Relaxed structures: LiO

In LiO, a fraction x of the O atoms was replaced by S. Every composition used one cell of 8 atoms with 4 of these sites, and the atoms and the lattice relaxed.

LiO (P63/mmc), relaxed in PBE (VASP):
{"group": "P6_3/mmc", "cell": {"a": 3.159, "c": 7.679}, "sites": [["Li", "2a", 0, 0, 0], ["Li", "2c", "1/3", "2/3", 0.25], ["O", "4f", "1/3", "2/3", 0.6491]]}

LiO (P63/mmc), relaxed in PBE+D3(BJ) (GPAW):
{"group": "P6_3/mmc", "cell": {"a": 3.142, "c": 7.569}, "sites": [["Li", "2a", 0, 0, 0], ["Li", "2c", "1/3", "2/3", 0.25], ["O", "4f", "1/3", "2/3", 0.6482]]}

Li4SO3 (P3m1), relaxed in PBE (VASP):
{"group": "P3m1", "cell": {"a": 3.417, "c": 8.141}, "sites": [["Li", "1a", 0, 0, 0.0135], ["Li", "1a", 0, 0, 0.4825], ["Li", "1b", "1/3", "2/3", 0.2427], ["Li", "1c", "2/3", "1/3", 0.7926], ["O", "1b", "1/3", "2/3", 0.8591], ["O", "1c", "2/3", "1/3", 0.139], ["O", "1c", "2/3", "1/3", 0.3301], ["S", "1b", "1/3", "2/3", 0.6405]]}

Li2SO (P63mc), unstable to distortion according to a learned potential, relaxed in PBE (VASP):
{"group": "P6_3mc", "cell": {"a": 3.668, "c": 8.69}, "sites": [["Li", "2a", 0, 0, 0.0023], ["Li", "2b", "1/3", "2/3", 0.2734], ["O", "2b", "1/3", "2/3", 0.8384], ["S", "2b", "1/3", "2/3", 0.6359]]}

Li2SO (P63mc), unstable to distortion according to a learned potential, relaxed in PBE+D3(BJ) (GPAW):
{"group": "P6_3mc", "cell": {"a": 3.604, "c": 8.468}, "sites": [["Li", "2a", 0, 0, 0.4954], ["Li", "2b", "1/3", "2/3", 0.2747], ["O", "2b", "1/3", "2/3", 0.8443], ["S", "2b", "1/3", "2/3", 0.6356]]}

Li4S3O (P3m1), unstable to distortion according to a learned potential, relaxed in PBE (VASP):
{"group": "P3m1", "cell": {"a": 3.853, "c": 9.07}, "sites": [["Li", "1a", 0, 0, 0.514], ["Li", "1a", 0, 0, 0.9922], ["Li", "1b", "1/3", "2/3", 0.2475], ["Li", "1c", "2/3", "1/3", 0.7679], ["O", "1b", "1/3", "2/3", 0.8445], ["S", "1b", "1/3", "2/3", 0.6514], ["S", "1c", "2/3", "1/3", 0.122], ["S", "1c", "2/3", "1/3", 0.3605]]}

LiS (P63/mmc), relaxed in PBE (VASP):
{"group": "P6_3/mmc", "cell": {"a": 3.986, "c": 9.592}, "sites": [["Li", "2a", 0, 0, 0], ["Li", "2c", "1/3", "2/3", 0.25], ["S", "4f", "1/3", "2/3", 0.6376]]}

LiS (P63/mmc), relaxed in PBE+D3(BJ) (GPAW):
{"group": "P6_3/mmc", "cell": {"a": 3.901, "c": 9.389}, "sites": [["Li", "2a", 0, 0, 0], ["Li", "2c", "1/3", "2/3", 0.25], ["S", "4f", "1/3", "2/3", 0.6351]]}
